Crystal record: SnGe2SeTe2 (Imm2)

The starting structure is that of GeTe (Fm-3m), with 1/3 of the Ge replaced by Sn and 1/3 of the Te replaced by Se in one ordered arrangement.

PBE: plane-wave DFT (VASP), gave the structure
mBJ: DFT with a model potential (VASP), at the PBE geometry
MACE-MPA-0: machine-learned potential, relaxed for itself

Computing times, on virtual CPUs of a shared server
Method | k-points | One run
PBE (VASP) | 6×6×6 | 2.6 min on 1 CPU
mBJ (VASP) | 6×6×6 | 3 min on 1 CPU
MACE-MPA-0 | n/a | under 1 s on 1 CPU
One run is the wall time to compute the 6-atom cell from scratch, at fixed geometry with those k-points, plus any analysis of its bands, orbitals and charges, which differs between methods.

A machine-learned potential finds that this structure, once disturbed, distorts and gains at least 12 meV per atom. Spin-orbit coupling is left out of the properties listed below, though the crystal holds Te.

data_SnGe2SeTe2
_symmetry_space_group_name_H-M 'Imm2'
_symmetry_Int_Tables_number 44
_cell_length_a 4.217
_cell_length_b 6.083
_cell_length_c 13.273
_cell_angle_alpha 90
_cell_angle_beta 90
_cell_angle_gamma 90
loop_
_atom_site_label
_atom_site_fract_x
_atom_site_fract_y
_atom_site_fract_z
Ge1 0 0 0.0098
Ge2 0 0 0.6713
Se1 0.5 0 0.4975
Sn1 0 0 0.3557
Te1 0.5 0 0.1509
Te2 0 0.5 0.3149

Sn has 2 Se at 2.83 and 4 Te at 3.09 to 3.44 Å; Ge has 2 Se at 3.05 to 3.13 and 4 Te at 2.82 to 3.34 Å.

Band gap (eV): PBE gives 0.00, mBJ gives 0.23
Formation energy (eV/atom): PBE gives −0.175, MACE-MPA-0 gives −0.198
Volume per atom (Å³): PBE gives 28.37, MACE-MPA-0 gives 28.47

It has no band gap in PBE.

At 0 K, MACE-MPA-0 finds it unstable, with imaginary vibration at the zone centre (down to 89i cm⁻¹).